Computed properties of HfZr3Ru4Co16 (P-43m)

This crystal was derived from ZrRuCo4 (F-43m) by replacing 25% of the Zr by Hf in an ordered pattern.

r2SCAN: meta-GGA DFT (VASP), gave the structure
PBEsol: plane-wave DFT (VASP), relaxed for itself
PET-OMat-S: machine-learned potential, relaxed for itself

Computing times, on virtual CPUs of a shared Intel Xeon server
Method | k-points | One run
r2SCAN (VASP) | 5×5×5 | not given
PBEsol (VASP) | 5×5×5 | not given
PET-OMat-S | n/a | under 1 s on 1 CPU
PBEsol+DMFT (w2dynamics) | 6×6×6 | 15 min on 16 CPUs
One run is the wall time to compute the 24-atom cell from scratch, at fixed geometry with those k-points, plus any analysis of its bands, orbitals and charges, which differs between methods. DMFT's k-points and times are for primitive cells, which can have fewer atoms, and one run covers its bands and all the iterations of its loop.

r2SCAN tends to overstate a metal's moments. The density of states is a broadened average over interpolated bands, and can be 20% or more from the value at the Fermi level itself. The spins were started parallel, and another order may lie lower.

The crystal is cubic, P-43m (No. 215), with a = 6.760 Å. Its sites are Co 4e (0.375, 0.375, 0.625), 12i (0.125, 0.125, 0.627); Hf 1a (0, 0, 0); Zr 3c (0, 1/2, 1/2); Ru 4e (0.249, 0.249, 0.249).

At 0 K, PET-OMat-S finds no imaginary vibration at the zone centre.

Property | r2SCAN | PBEsol | PET-OMat-S
Formation energy (eV/atom) | −0.192 | −0.165 | −0.174
Spin moment per atom (μB) | 1.28 | 1.05 | n/a
Volume per atom (Å³) | 12.87 | 12.41 | 12.96
Bulk modulus (GPa) | n/a | n/a | 187
Density of states within 0.4 eV of E_F (states/eV per atom) | 0.99 | 1.30 | n/a

It has no band gap in r2SCAN, and the states at the Fermi level are mainly Co d. Dynamical mean-field theory (PBEsol+DMFT in w2dynamics; U = 7.3 eV and J = 0.88 eV on Co d; U = 4.7 eV and J = 0.62 eV on Ru d) describes the paramagnet at 600 K. Such results depend on U and J. The paramagnet is a Fermi liquid. It has a mass enhancement of 1.8 and no large unscreened d moment.